Crystal record: PbCd2SeTe2 (Cm)

The starting structure is that of CdTe (P6_3mc), with 1/3 of the Te replaced by Se and 1/3 of the Cd replaced by Pb in one ordered arrangement.

r2SCAN: meta-GGA DFT (our DFT code), gave the structure
HSE06@PBE: hybrid DFT (GPAW), at the r2SCAN geometry
PBEsol: plane-wave DFT (our DFT code), relaxed for itself
SevenNet-0: machine-learned potential, relaxed for itself

Computing times, on virtual CPUs of a shared Intel Xeon (Granite Rapids) server
Method | k-points | One run
r2SCAN (our DFT code) | 5×5×2 | 4 min on 2 CPUs
PBEsol (our DFT code) | 5×5×2 | 3.7 min on 2 CPUs
r2SCAN+rVV10 (VASP) | 5×5×2 | not given
HSE06@PBE (GPAW) | 3×3×1 | not given
SevenNet-0 | n/a | under 1 s on 1 CPU
One run is the wall time to compute the 12-atom cell from scratch, at fixed geometry with those k-points, plus any analysis of its bands, orbitals and charges, which differs between methods.

Spin-orbit coupling is left out of the properties listed below, though the crystal holds Pb and Te.

The crystal is monoclinic (Cm). Its primitive cell in POSCAR format:
PbCd2SeTe2
1.0
0 -4.6604 0
-8.2303 2.3302 -0.5278
2.1994 0 -10.9561
Se Cd Te Pb
2 4 4 2
Direct
0.5138 0.0277 0.1139
0.2049 0.4098 0.4994
0.7818 0.5636 0.5654
0.4055 0.811 0.2754
0.4319 0.8638 0.883
0.0663 0.1325 0.5945
0.2502 0.5003 0.132
0.8369 0.6739 0.8208
0.9186 0.8373 0.4228
0.5548 0.1096 0.7304
0.095 0.1899 0.2488
0.6902 0.3805 0.9636

At 0 K, r2SCAN finds a vibration that is very soft or unstable.

Band gap (eV): r2SCAN gives 1.19, HSE06@PBE gives 1.33, PBEsol gives 0.81
Formation energy (eV/atom): r2SCAN gives −0.514, PBEsol gives −0.336, SevenNet-0 gives −0.465
Volume per atom (Å³): r2SCAN gives 35.47, PBEsol gives 34.21, SevenNet-0 gives 37.22
Harmonic-mean electron mass (m_e): r2SCAN gives 0.340
Harmonic-mean hole mass (m_e): r2SCAN gives 0.62
Highest TO phonon at Γ (cm⁻¹): r2SCAN gives 174, PBEsol gives 176, SevenNet-0 gives 158

In r2SCAN the gap is indirect; the valence edge is mainly Te p; the conduction edge is mainly Cd s and Pb p.